Relaxed structures: Bi2As2STe5

In Bi2As2STe5, every Bi atom was replaced by Sc, Ga or In. Each began in the structure of Bi2As2STe5, and the atoms and the lattice relaxed within its symmetry.

Bi2As2STe5 (R3m), relaxed in BEEF-vdW (VASP):
{"group": "R3m", "cell": {"a": 4.24, "c": 61.472}, "sites": [["As", "3a", 0, 0, 0.1969], ["As", "3a", 0, 0, 0.7019], ["Bi", "3a", 0, 0, 0.3028], ["Bi", "3a", 0, 0, 0.7977], ["S", "3a", 0, 0, 0.1087], ["Te", "3a", 0, 0, 0.0047], ["Te", "3a", 0, 0, 0.3932], ["Te", "3a", 0, 0, 0.4998], ["Te", "3a", 0, 0, 0.6057], ["Te", "3a", 0, 0, 0.8887]]}

Bi2As2STe5 (R3m), relaxed in LDA (CP2K):
{"group": "R3m", "cell": {"a": 4.149, "c": 57.036}, "sites": [["As", "3a", 0, 0, 0.1972], ["As", "3a", 0, 0, 0.7043], ["Bi", "3a", 0, 0, 0.3026], ["Bi", "3a", 0, 0, 0.7957], ["S", "3a", 0, 0, 0.1042], ["Te", "3a", 0, 0, 0.0059], ["Te", "3a", 0, 0, 0.3973], ["Te", "3a", 0, 0, 0.4989], ["Te", "3a", 0, 0, 0.6033], ["Te", "3a", 0, 0, 0.8906]]}

Sc2As2STe5 (R3m), relaxed in rVV10 (our DFT code):
{"group": "R3m", "cell": {"a": 4.083, "c": 58.842}, "sites": [["As", "3a", 0, 0, 0.2973], ["As", "3a", 0, 0, 0.8028], ["S", "3a", 0, 0, 0.8888], ["Sc", "3a", 0, 0, 0.2039], ["Sc", "3a", 0, 0, 0.6976], ["Te", "3a", 0, 0, 0.1096], ["Te", "3a", 0, 0, 0.3921], ["Te", "3a", 0, 0, 0.5045], ["Te", "3a", 0, 0, 0.6042], ["Te", "3a", 0, 0, 0.9993]]}

Sc2As2STe5 (R3m), relaxed in BEEF-vdW (VASP):
{"group": "R3m", "cell": {"a": 4.075, "c": 60.361}, "sites": [["As", "3a", 0, 0, 0.1963], ["As", "3a", 0, 0, 0.7013], ["S", "3a", 0, 0, 0.1132], ["Sc", "3a", 0, 0, 0.3029], ["Sc", "3a", 0, 0, 0.7972], ["Te", "3a", 0, 0, 0.0009], ["Te", "3a", 0, 0, 0.3936], ["Te", "3a", 0, 0, 0.4963], ["Te", "3a", 0, 0, 0.6094], ["Te", "3a", 0, 0, 0.8888]]}

Ga2As2STe5 (R3m), relaxed in rVV10 (our DFT code):
{"group": "R3m", "cell": {"a": 4.05, "c": 57.771}, "sites": [["As", "3a", 0, 0, 0.2977], ["As", "3a", 0, 0, 0.8042], ["Ga", "3a", 0, 0, 0.2047], ["Ga", "3a", 0, 0, 0.6982], ["S", "3a", 0, 0, 0.8902], ["Te", "3a", 0, 0, 0.1091], ["Te", "3a", 0, 0, 0.3905], ["Te", "3a", 0, 0, 0.5043], ["Te", "3a", 0, 0, 0.6028], ["Te", "3a", 0, 0, 0.9985]]}

Ga2As2STe5 (R3m), relaxed in BEEF-vdW (VASP):
{"group": "R3m", "cell": {"a": 4.012, "c": 60.271}, "sites": [["As", "3a", 0, 0, 0.2997], ["As", "3a", 0, 0, 0.8053], ["Ga", "3a", 0, 0, 0.2029], ["Ga", "3a", 0, 0, 0.6972], ["S", "3a", 0, 0, 0.8872], ["Te", "3a", 0, 0, 0.1115], ["Te", "3a", 0, 0, 0.3881], ["Te", "3a", 0, 0, 0.5038], ["Te", "3a", 0, 0, 0.6058], ["Te", "3a", 0, 0, 0.9985]]}

In2As2STe5 (R3m), relaxed in rVV10 (our DFT code):
{"group": "R3m", "cell": {"a": 4.194, "c": 57.654}, "sites": [["As", "3a", 0, 0, 0.2966], ["As", "3a", 0, 0, 0.8032], ["In", "3a", 0, 0, 0.2044], ["In", "3a", 0, 0, 0.698], ["S", "3a", 0, 0, 0.8917], ["Te", "3a", 0, 0, 0.1096], ["Te", "3a", 0, 0, 0.393], ["Te", "3a", 0, 0, 0.5031], ["Te", "3a", 0, 0, 0.6032], ["Te", "3a", 0, 0, 0.9971]]}

In2As2STe5 (R3m), relaxed in BEEF-vdW (VASP):
{"group": "R3m", "cell": {"a": 4.164, "c": 60.411}, "sites": [["As", "3a", 0, 0, 0.2988], ["As", "3a", 0, 0, 0.8043], ["In", "3a", 0, 0, 0.2027], ["In", "3a", 0, 0, 0.6972], ["S", "3a", 0, 0, 0.8886], ["Te", "3a", 0, 0, 0.112], ["Te", "3a", 0, 0, 0.3906], ["Te", "3a", 0, 0, 0.5023], ["Te", "3a", 0, 0, 0.6065], ["Te", "3a", 0, 0, 0.9971]]}

In2As2STe5 (R3m), relaxed in LDA (CP2K):
{"group": "R3m", "cell": {"a": 4.072, "c": 55.979}, "sites": [["As", "3a", 0, 0, 0.196], ["As", "3a", 0, 0, 0.7031], ["In", "3a", 0, 0, 0.3025], ["In", "3a", 0, 0, 0.7957], ["S", "3a", 0, 0, 0.1082], ["Te", "3a", 0, 0, 0.0033], ["Te", "3a", 0, 0, 0.3971], ["Te", "3a", 0, 0, 0.4967], ["Te", "3a", 0, 0, 0.6073], ["Te", "3a", 0, 0, 0.8902]]}

In2As2STe5 (R3m), held on the lattice of Bi2As2STe5, relaxed in r2SCAN+rVV10 (our DFT code):
{"group": "R3m", "cell": {"a": 4.162, "c": 59.644}, "sites": [["As", "3a", 0, 0, 0.1947], ["As", "3a", 0, 0, 0.7011], ["In", "3a", 0, 0, 0.3037], ["In", "3a", 0, 0, 0.7973], ["S", "3a", 0, 0, 0.112], ["Te", "3a", 0, 0, 0.0033], ["Te", "3a", 0, 0, 0.3932], ["Te", "3a", 0, 0, 0.4972], ["Te", "3a", 0, 0, 0.6109], ["Te", "3a", 0, 0, 0.8867]]}

In2As2STe5 (R3m), held on the lattice of Bi2As2STe5, relaxed in rVV10 (our DFT code):
{"group": "R3m", "cell": {"a": 4.268, "c": 58.989}, "sites": [["As", "3a", 0, 0, 0.2972], ["As", "3a", 0, 0, 0.804], ["In", "3a", 0, 0, 0.204], ["In", "3a", 0, 0, 0.6974], ["S", "3a", 0, 0, 0.8902], ["Te", "3a", 0, 0, 0.1114], ["Te", "3a", 0, 0, 0.3912], ["Te", "3a", 0, 0, 0.5031], ["Te", "3a", 0, 0, 0.6046], ["Te", "3a", 0, 0, 0.9968]]}

In2As2STe5 (R3m), held on the lattice of Bi2As2STe5, relaxed in BEEF-vdW (VASP):
{"group": "R3m", "cell": {"a": 4.24, "c": 61.455}, "sites": [["As", "3a", 0, 0, 0.196], ["As", "3a", 0, 0, 0.6991], ["In", "3a", 0, 0, 0.3023], ["In", "3a", 0, 0, 0.7993], ["S", "3a", 0, 0, 0.1144], ["Te", "3a", 0, 0, 0.0019], ["Te", "3a", 0, 0, 0.3906], ["Te", "3a", 0, 0, 0.4991], ["Te", "3a", 0, 0, 0.61], ["Te", "3a", 0, 0, 0.8874]]}
